Trigonal Ba2Mg3In from first principles

Ba2Mg3In was modelled from Ba2Mg3Al (R-3m) by replacing Al by In.

We optimised the atoms and lattice with plane-wave r2SCAN in our DFT code, keeping the symmetry. For comparison we relaxed it with the hybrid HSE06 (our DFT code), PBEsol (our DFT code) and the machine-learned potential SevenNet-0.

Computing times, on virtual CPUs of a shared AMD EPYC server
Method | k-points | One run
r2SCAN (our DFT code) | 8×8×8 | 90 s on 1 CPU
r2SCAN (VASP) | 8×8×8 | not given
PBEsol (our DFT code) | 8×8×8 | 64 s on 1 CPU
OFR2 (VASP) | 8×8×8 | not given
r2SCAN+SOC (our DFT code) | 8×8×8 | 76 s on 2 CPUs
HISS (our DFT code) | 7×7×7 | 40 s on 8 CPUs
HSE06 (our DFT code) | 7×7×7 | 44 s on 8 CPUs
SevenNet-0 | n/a | under 1 s on 1 CPU
One run is the wall time to compute the 6-atom cell from scratch, at fixed geometry with those k-points, plus any analysis of its bands, orbitals and charges, which differs between methods.

HSE06 tends to make a metal's bands too wide and its moments too large, so a GGA is often nearer to measurement. The density of states is a broadened average over interpolated bands, and can be 20% or more from the value at the Fermi level itself.

The crystal is trigonal, R-3m (No. 166, hexagonal axes), with a = 6.486 Å, c = 16.162 Å. Its sites are Mg 9d (0, 1/2, 1/2); In 3a (0, 0, 0); Ba 6c (0, 0, 0.3719).

Property | Method and value
Formation energy (eV/atom) | r2SCAN gives −0.242, HSE06 gives −0.225, PBEsol gives −0.229, SevenNet-0 gives −0.223
Volume per atom (Å³) | r2SCAN gives 32.72, HSE06 gives 32.99, PBEsol gives 31.24, SevenNet-0 gives 33.06
Bulk modulus (GPa) | HSE06 gives 25, PBEsol gives 27, SevenNet-0 gives 24
Density of states at E_F (states/eV per atom) | r2SCAN gives 0.81, HSE06 gives 0.74, PBEsol gives 0.83
Shear modulus (GPa) | HSE06 gives 16, PBEsol gives 16, SevenNet-0 gives 11
Debye temperature from elasticity (K) | HSE06 gives 207, PBEsol gives 208, SevenNet-0 gives 177
Highest phonon at Γ (cm⁻¹) | r2SCAN gives 216, HSE06 gives 211, PBEsol gives 228, SevenNet-0 gives 153

It has no band gap in r2SCAN, and the states at the Fermi level are mainly Mg p, Ba d and In p. It has none in HISS or HSE06 either.

At 0 K, r2SCAN finds no imaginary vibration at the zone centre.